Relaxed structures: SiSe2

Biaxial strain was applied to SiSe2 in the (001) plane. Positive strain is tensile. The atoms and the rest of the lattice relaxed, so that the only stress is the imposed one.

SiSe2 (C2), -2% biaxial strain in the (001) plane, relaxed in PBEsol (VASP):
{"group": "C2", "cell": {"a": 8.524, "b": 9.873, "c": 8.665, "beta": 102.37}, "sites": [["Se", "2a", 0, 0.8941, 0], ["Se", "2b", 0, 0.4895, 0.5], ["Se", "4c", 0.1205, 0.8064, 0.3616], ["Se", "4c", 0.1559, 0.2037, 0.2206], ["Se", "4c", 0.2281, 0.0445, 0.7194], ["Si", "4c", 0.0242, 0.0036, 0.2388], ["Si", "4c", 0.1958, 0.3659, 0.4184]]}

SiSe2 (C2), -1% biaxial strain in the (001) plane, relaxed in PBEsol (VASP):
{"group": "C2", "cell": {"a": 8.61, "b": 9.973, "c": 8.596, "beta": 101.17}, "sites": [["Se", "2a", 0, 0.9002, 0], ["Se", "2b", 0, 0.4851, 0.5], ["Se", "4c", 0.1226, 0.8066, 0.3562], ["Se", "4c", 0.1611, 0.2028, 0.2239], ["Se", "4c", 0.2211, 0.0448, 0.7081], ["Si", "4c", 0.0276, 0.0057, 0.2425], ["Si", "4c", 0.1989, 0.3634, 0.4228]]}

SiSe2 (C2), +1% biaxial strain in the (001) plane, relaxed in PBEsol (VASP):
{"group": "C2", "cell": {"a": 8.788, "b": 10.175, "c": 8.486, "beta": 99.96}, "sites": [["Se", "2a", 0, 0.9087, 0], ["Se", "2b", 0, 0.4803, 0.5], ["Se", "4c", 0.1265, 0.8079, 0.3501], ["Se", "4c", 0.1625, 0.2014, 0.2285], ["Se", "4c", 0.2143, 0.0432, 0.6964], ["Si", "4c", 0.0304, 0.0075, 0.2482], ["Si", "4c", 0.2004, 0.3615, 0.4277]]}

SiSe2 (C2), +2% biaxial strain in the (001) plane, relaxed in PBEsol (VASP):
{"group": "C2", "cell": {"a": 8.874, "b": 10.276, "c": 8.44, "beta": 99.62}, "sites": [["Se", "2a", 0, 0.9119, 0], ["Se", "2b", 0, 0.4787, 0.5], ["Se", "4c", 0.1281, 0.8089, 0.3484], ["Se", "4c", 0.1613, 0.2008, 0.2303], ["Se", "4c", 0.2125, 0.042, 0.6932], ["Si", "4c", 0.031, 0.0079, 0.2506], ["Si", "4c", 0.2002, 0.3612, 0.4292]]}

SiSe2 (C2), +2% biaxial strain in the (001) plane, other dimensions held, relaxed in PBEsol (VASP):
{"group": "C2", "cell": {"a": 8.875, "b": 10.276, "c": 8.539, "beta": 100.51}, "sites": [["Se", "2a", 0, 0.9132, 0], ["Se", "2b", 0, 0.4796, 0.5], ["Se", "4c", 0.1257, 0.8091, 0.3498], ["Se", "4c", 0.1582, 0.2008, 0.2334], ["Se", "4c", 0.2161, 0.0404, 0.6968], ["Si", "4c", 0.0279, 0.0075, 0.2497], ["Si", "4c", 0.1992, 0.3619, 0.4297]]}
